Y3CuZrS7 (P63mc)

Y3CuZrS7 was built from Y3CuSnS7 (P63) by replacing Sn by Zr.

Method
We optimised the atoms and lattice with plane-wave HSE06 in our DFT code, keeping the symmetry. We then ran r2SCAN+SOC (our DFT code) on the result. For comparison we relaxed it with r2SCAN (our DFT code).

Computing times, on virtual CPUs of a shared AMD EPYC server
Method | k-points | One run
HSE06 (our DFT code) | 2×2×3 | 2.9 min on 2 CPUs
r2SCAN (our DFT code) | 3×3×4 | 1.9 min on 2 CPUs
mBEEF (VASP) | 3×3×4 | not given
r2SCAN+SOC (our DFT code) | 3×3×4 | 3.3 min on 6 CPUs
One run is the wall time to compute the 24-atom cell from scratch, at fixed geometry with those k-points, plus any analysis of its bands, orbitals and charges, which differs between methods. Semilocal runs correct the energies, forces and stresses of HSE06 (our DFT code) for a coarse k-mesh, and a single run's time leaves them out.

The formation energy's elemental references include the S8 molecule. The HSE06 k-mesh is coarse, which can put its gap about 0.05 eV off.

Structure
data_Y3CuZrS7
_symmetry_space_group_name_H-M 'P63mc'
_symmetry_Int_Tables_number 186
_cell_length_a 9.511
_cell_length_b 9.511
_cell_length_c 6.562
_cell_angle_alpha 90
_cell_angle_beta 90
_cell_angle_gamma 120
loop_
_atom_site_label
_atom_site_fract_x
_atom_site_fract_y
_atom_site_fract_z
S1 0.3333 0.6667 0.1875
S2 0.5419 0.0839 0.2542
S3 0.1347 0.2693 0.4081
Cu1 0 0 0.3699
Y1 0.183 0.366 0.0052
Zr1 0.6667 0.3333 0.0664

Y has 6 S at 2.75 to 2.82 Å; Zr has 4 S at 2.40 to 2.49 Å; Cu has 3 S at 2.23 Å.

Stability
At 0 K, HSE06 finds no imaginary vibration at the zone centre, though PBEsol in our DFT code finds a vibration that is very soft or unstable.

Properties
Method | Band gap (eV) | Formation energy (eV/atom) | Volume per atom (Å³) | Harmonic-mean electron mass (m_e)
HSE06 | 2.64 | −1.897 | 21.42 | n/a
r2SCAN | 1.98 | −1.968 | 21.56 | 0.603
r2SCAN+SOC | 1.98 | n/a | n/a | 0.604

In HSE06 the gap is direct.